Crystal record: MoSn4S10 (C2/m)

The starting structure is that of SnS2 (P-3m1), with 1/5 of the Sn replaced by Mo in one ordered arrangement.

Method
Our DFT code relaxed the cell in r2SCAN+rVV10, with our DFT code's soft PAW datasets, plane waves to 500 eV, Gaussian smearing of 0.1 eV. A copy was also relaxed with rVV10 (our DFT code).

Computing times, on virtual CPUs of a shared Intel Xeon server
Method | k-points | One run
r2SCAN+rVV10 (our DFT code) | 6×6×6 | 87 s on 6 CPUs
r2SCAN+rVV10 (VASP) | 6×6×6 | not given
rVV10 (our DFT code) | 6×6×6 | 2 min on 4 CPUs
r2SCAN (our DFT code) | 6×6×6 | 3 min on 4 CPUs
HSE06 (our DFT code) | 6×6×6 | 4 min on 16 CPUs
HISS (our DFT code) | 6×6×6 | 4.3 min on 16 CPUs
PBEsol+DMFT (w2dynamics) | 6×6×6 | not given
One run is the wall time to compute the 15-atom cell from scratch, at fixed geometry with those k-points, plus any analysis of its bands, orbitals and charges, which differs between methods. DMFT's k-points and times are for primitive cells, which can have fewer atoms, and one run covers its bands and all the iterations of its loop.

r2SCAN+rVV10 tends to overstate a metal's moments. The formation energy's elemental references include the S8 molecule. The density of states is a broadened average over interpolated bands, and can be 20% or more from the value at the Fermi level itself. The spins were started parallel, and another order may lie lower.

Structure
data_MoSn4S10
_symmetry_space_group_name_H-M 'C2/m'
_symmetry_Int_Tables_number 12
_cell_length_a 6.321
_cell_length_b 18.302
_cell_length_c 5.82
_cell_angle_alpha 90
_cell_angle_beta 90.05
_cell_angle_gamma 90
loop_
_atom_site_label
_atom_site_fract_x
_atom_site_fract_y
_atom_site_fract_z
S1 0.1602 0.404 0.2424
S2 0.1809 0 0.2411
S3 0.1664 0.1999 0.2512
Mo1 0 0.5 0
Sn1 0 0.1001 0
Sn2 0 0.3006 0

Properties
Property | r2SCAN+rVV10 | rVV10
Formation energy (eV/atom) | −0.589 | −0.500
Spin moment per atom (μB) | 0.13 | 0.05
Volume per atom (Å³) | 22.44 | 22.85
Bulk modulus (GPa) | n/a | 38
Density of states within 0.4 eV of E_F (states/eV per atom) | 0.20 | 0.35
Shear modulus (GPa) | n/a | 20
Highest phonon at Γ (cm⁻¹) | n/a | 302

It has no band gap in r2SCAN+rVV10, and the states at the Fermi level are mainly Mo d and S p. Dynamical mean-field theory (PBEsol+DMFT in w2dynamics; U = 3.2 eV and J = 0.53 eV on Mo d; a static U of 3 eV on S p) describes the paramagnet at 600 K. Such results depend on U and J, and some true Mott insulators stay metals. The paramagnet is a bad metal, in which d electrons of Mo scatter too strongly to form quasiparticles, so it has no mass enhancement. It has unscreened d moments of up to 1.4 μB.

Stability
At 0 K, rVV10 finds it unstable, with imaginary vibration at the zone centre (down to 112i cm⁻¹).